Tetragonal Cd2Y6Ga3Si from first principles

Cd2Y6Ga3Si was modelled from MgY3Ga2 (P4/mmm) by replacing 25% of the Ga by Si in an ordered pattern, then replacing Mg by Cd.

The DFT code relaxed the cell in r2SCAN, with the DFT code's soft PAW datasets, plane waves to 500 eV, Gaussian smearing of 0.1 eV. A copy was also relaxed with the hybrid HSE06 and PBEsol.

Computing times, on virtual CPUs of a shared AMD EPYC server
Method | k-points | One run
r2SCAN | 6×6×6 | 94 s on 1 CPU
PBEsol | 6×6×6 | 66 s on 1 CPU
r2SCAN+SOC | 6×6×6 | 2.4 min on 2 CPUs
HSE06 | 6×6×6 | 64 s on 12 CPUs
HSE12+SOC | 6×6×6 | 13 min on 16 CPUs
One run is the wall time to compute the 12-atom cell from scratch, at fixed geometry with those k-points, plus any analysis of its bands, orbitals and charges, which differs between methods.

HSE06 tends to make a metal's bands too wide and its moments too large, so a GGA is often nearer to measurement. The density of states is a broadened average over interpolated bands, and can be 20% or more from the value at the Fermi level itself.

The crystal is tetragonal (I4mm). Its primitive cell in fractional coordinates:
a, b, c = 5.082, 5.082, 11.536 Å; α, β, γ = 102.72°, 102.72°, 90°
Cd 0.2516 0.7516 0.5033
Cd 0.7496 0.2496 0.4993
Si 0.0824 0.5824 0.1648
Ga 0.5825 0.0825 0.165
Ga 0.4178 0.9178 0.8356
Ga 0.9155 0.4155 0.831
Y 0.0009 0.0009 0.0019
Y 0.5009 0.5009 0.0019
Y 0.1606 0.1606 0.3212
Y 0.6606 0.6606 0.3212
Y 0.3388 0.3388 0.6775
Y 0.8388 0.8388 0.6775

Property | r2SCAN | HSE06 | PBEsol
Formation energy (eV/atom) | −0.561 | −0.557 | −0.544
Volume per atom (Å³) | 23.59 | 23.68 | 22.73
Bulk modulus (GPa) | n/a | n/a | 70
Density of states within 0.4 eV of E_F (states/eV per atom) | 0.54 | 0.45 | 0.60
Shear modulus (GPa) | n/a | n/a | 28
Debye temperature from elasticity (K) | n/a | n/a | 255

It has no band gap in r2SCAN, and the states at the Fermi level are mainly Y d. It has none in HSE06 or HSE12+SOC either. The machine-learned potential SevenNet-l3i5 disagrees on the Debye temperature from elasticity, giving 186 K.

At 0 K, r2SCAN finds no imaginary vibration at the zone centre.